Relaxed structures: In2AsSb

Biaxial strain was applied to In2AsSb in the (10-10) plane. Positive strain is tensile. Indices refer to the conventional cell of the ordered crystal (R3m). On the cubic axes of the simpler crystal in which As and Sb aren't told apart, (10-10) is of the type {211}. The atoms and the rest of the lattice relaxed, so that the only stress is the imposed one.

In2AsSb (R3m), -1.5% biaxial strain in the (10-10) plane, relaxed in PBEsol (VASP):
{"group": "Cm", "cell": {"a": 7.821, "b": 4.393, "c": 7.667, "beta": 110.44}, "sites": [["As", "2a", 0.1274, 0, 0.3779], ["In", "2a", 0.0028, 0, 0.0138], ["In", "2a", 0.4943, 0, 0.4845], ["Sb", "2a", 0.1255, 0.5, 0.8738]]}

In2AsSb (R3m), -0.75% biaxial strain in the (10-10) plane, relaxed in PBEsol (VASP):
{"group": "Cm", "cell": {"a": 7.773, "b": 4.427, "c": 7.701, "beta": 109.94}, "sites": [["As", "2a", 0.1264, 0, 0.3771], ["In", "2a", 0.0039, 0, 0.0143], ["In", "2a", 0.4948, 0, 0.4852], ["Sb", "2a", 0.1249, 0.5, 0.8734]]}

In2AsSb (R3m), +0.75% biaxial strain in the (10-10) plane, relaxed in PBEsol (VASP):
{"group": "Cm", "cell": {"a": 7.679, "b": 4.494, "c": 7.77, "beta": 108.96}, "sites": [["As", "2a", 0.3754, 0.5, 0.6245], ["In", "2a", 0.0041, 0.5, 0.5135], ["In", "2a", 0.4942, 0.5, 0.9847], ["Sb", "2a", 0.3764, 0, 0.1274]]}

In2AsSb (R3m), +1.5% biaxial strain in the (10-10) plane, relaxed in PBEsol (VASP):
{"group": "Cm", "cell": {"a": 7.635, "b": 4.527, "c": 7.806, "beta": 108.49}, "sites": [["As", "2a", 0.1239, 0, 0.3749], ["In", "2a", 0.0067, 0, 0.0157], ["In", "2a", 0.4965, 0, 0.4871], ["Sb", "2a", 0.123, 0.5, 0.8723]]}

In2AsSb (R3m), +1.5% biaxial strain in the (10-10) plane, other dimensions held, relaxed in PBEsol (VASP):
{"group": "Cm", "cell": {"a": 7.725, "b": 4.527, "c": 7.839, "beta": 109.18}, "sites": [["As", "2a", 0.1244, 0, 0.3751], ["In", "2a", 0.006, 0, 0.0151], ["In", "2a", 0.4962, 0, 0.4868], ["Sb", "2a", 0.1234, 0.5, 0.873]]}
